Relaxed structures: HCl

In HCl at 3 GPa, every H atom was replaced by Li or K. Each began in the structure of HCl, and the atoms and the lattice relaxed at 3 GPa within its symmetry.

HCl (I4mm), at 3 GPa, relaxed in r2SCAN+D3(BJ) (VASP):
{"group": "I4mm", "cell": {"a": 3.549, "c": 4.869}, "sites": [["Cl", "2a", 0, 0, 0.9658], ["H", "2a", 0, 0, 0.7022]]}

LiCl (Fm-3m), at 3 GPa, relaxed in r2SCAN+D3(BJ) (VASP) (doubtful):
{"group": "Fm-3m", "cell": {"a": 4.923}, "sites": [["Cl", "4b", 0, 0, 0.5], ["Li", "4a", 0, 0, 0]]}

LiCl (Fm-3m), at 3 GPa, relaxed in rev-vdW-DF2 (VASP):
{"group": "Fm-3m", "cell": {"a": 4.97}, "sites": [["Cl", "4b", 0, 0, 0.5], ["Li", "4a", 0, 0, 0]]}

LiCl (Fm-3m), at 3 GPa, relaxed in LDA (GPAW):
{"group": "Fm-3m", "cell": {"a": 4.879}, "sites": [["Cl", "4b", 0, 0, 0.5], ["Li", "4a", 0, 0, 0]]}

KCl (Fm-3m), at 3 GPa, relaxed in r2SCAN+D3(BJ) (VASP):
{"group": "Fm-3m", "cell": {"a": 6.014}, "sites": [["Cl", "4a", 0, 0, 0], ["K", "4b", 0, 0, 0.5]]}

KCl (Fm-3m), at 3 GPa, relaxed in rev-vdW-DF2 (VASP):
{"group": "Fm-3m", "cell": {"a": 6.025}, "sites": [["Cl", "4a", 0, 0, 0], ["K", "4b", 0, 0, 0.5]]}

KCl (Fm-3m), at 3 GPa, relaxed in LDA (GPAW):
{"group": "Fm-3m", "cell": {"a": 5.874}, "sites": [["Cl", "4a", 0, 0, 0], ["K", "4b", 0, 0, 0.5]]}
